Relaxed structures: FeGa2Al6

Films of FeGa2Al6 with (10-10) faces were cut to different thicknesses. Each has the bulk's composition, and bare surfaces. Indices refer to the conventional cell of the ordered crystal (P-62m). The in-plane lattice was held at the bulk's, and all atoms relaxed.

The (10-10) surface of FeGa2Al6 (P-62m), 6.1 Å film, spin-polarized, relaxed in r2SCAN (VASP):
9
Lattice="6.9987 0 0 0 3.2583 0 0 0 17.3963" pbc="T T F"
Ga 0.009 1.629 6.491
Al 4.87 0 6.569
Al 2.536 1.629 7.118
Al 0.841 0 8.698
Fe 3.457 0 8.698
Al 5.367 1.629 8.698
Al 2.536 1.629 10.278
Al 4.87 0 10.828
Ga 0.009 1.629 10.905

The (10-10) surface of FeGa2Al6 (P-62m), 6.1 Å film, spin-polarized, relaxed in PBEsol (VASP):
9
Lattice="7.0013 0 0 0 3.2649 0 0 0 17.3963" pbc="T T F"
Ga 0.005 1.632 6.523
Al 4.844 0 6.553
Al 2.562 1.632 7.126
Al 0.878 0 8.698
Fe 3.46 0 8.698
Al 5.344 1.632 8.698
Al 2.562 1.632 10.27
Al 4.844 0 10.843
Ga 0.005 1.632 10.873

The (10-10) surface of FeGa2Al6 (P-62m), 12.1 Å film, spin-polarized, relaxed in r2SCAN (VASP):
18
Lattice="6.9987 0 0 0 3.2583 0 0 0 23.4519" pbc="T T F"
Ga 0.039 1.629 6.454
Al 4.936 0 6.577
Al 2.549 1.629 7.035
Al 0.883 0 8.64
Fe 3.472 0 8.591
Al 5.338 1.629 8.705
Al 2.573 1.629 10.165
Ga 6.982 1.629 10.759
Al 4.722 0 10.858
Al 1.223 0 12.594
Ga 3.483 1.629 12.693
Al 6.072 1.629 13.287
Al 1.838 1.629 14.747
Al 4.383 0 14.812
Fe 6.971 0 14.861
Al 6.048 1.629 16.417
Al 1.437 0 16.875
Ga 3.539 1.629 16.998

The (10-10) surface of FeGa2Al6 (P-62m), 12.1 Å film, spin-polarized, relaxed in PBEsol (VASP):
18
Lattice="7.0013 0 0 0 3.2649 0 0 0 23.4519" pbc="T T F"
Al 4.887 0 6.54
Ga 0.028 1.632 6.491
Al 2.56 1.632 7.044
Fe 3.476 0 8.616
Al 0.913 0 8.671
Al 5.32 1.632 8.693
Al 2.586 1.632 10.182
Ga 6.99 1.632 10.749
Al 4.745 0 10.855
Al 1.244 0 12.597
Ga 3.49 1.632 12.703
Al 6.087 1.632 13.27
Al 4.414 0 14.78
Fe 6.977 0 14.836
Al 1.819 1.632 14.759
Al 6.061 1.632 16.408
Al 1.386 0 16.912
Ga 3.529 1.632 16.961

The (10-10) surface of FeGa2Al6 (P-62m), 18.2 Å film, spin-polarized, relaxed in r2SCAN (VASP):
27
Lattice="6.9987 0 0 0 3.2583 0 0 0 29.5075" pbc="T T F"
Ga 0.056 1.629 6.459
Al 4.963 0 6.592
Al 2.562 1.629 7.041
Al 0.899 0 8.644
Fe 3.486 0 8.591
Al 5.344 1.629 8.716
Al 2.585 1.629 10.163
Ga 0.003 1.629 10.725
Al 4.73 0 10.883
Al 1.247 0 12.573
Ga 3.461 1.629 12.703
Al 6.072 1.629 13.2
Al 4.429 0 14.754
Fe 6.969 0 14.754
Al 1.77 1.629 14.754
Al 6.072 1.629 16.308
Ga 3.461 1.629 16.805
Al 1.247 0 16.935
Al 4.73 0 18.625
Ga 0.003 1.629 18.783
Al 2.585 1.629 19.344
Al 5.344 1.629 20.791
Al 0.899 0 20.863
Fe 3.486 0 20.916
Al 2.562 1.629 22.466
Al 4.963 0 22.915
Ga 0.056 1.629 23.048

The (10-10) surface of FeGa2Al6 (P-62m), 18.2 Å film, spin-polarized, relaxed in PBEsol (VASP):
27
Lattice="7.0013 0 0 0 3.2649 0 0 0 29.5075" pbc="T T F"
Ga 0.043 1.632 6.493
Al 4.916 0 6.553
Al 2.579 1.632 7.046
Fe 3.487 0 8.622
Al 0.923 0 8.66
Al 5.329 1.632 8.698
Al 2.591 1.632 10.178
Ga 0 1.632 10.713
Al 4.744 0 10.876
Al 1.255 0 12.566
Ga 3.471 1.632 12.703
Al 6.08 1.632 13.201
Al 4.433 0 14.754
Fe 6.977 0 14.754
Al 1.77 1.632 14.754
Al 6.08 1.632 16.307
Ga 3.471 1.632 16.805
Al 1.255 0 16.942
Al 4.744 0 18.632
Ga 0 1.632 18.794
Al 2.591 1.632 19.329
Al 0.923 0 20.848
Al 5.329 1.632 20.81
Fe 3.487 0 20.886
Al 2.579 1.632 22.462
Al 4.916 0 22.954
Ga 0.043 1.632 23.015
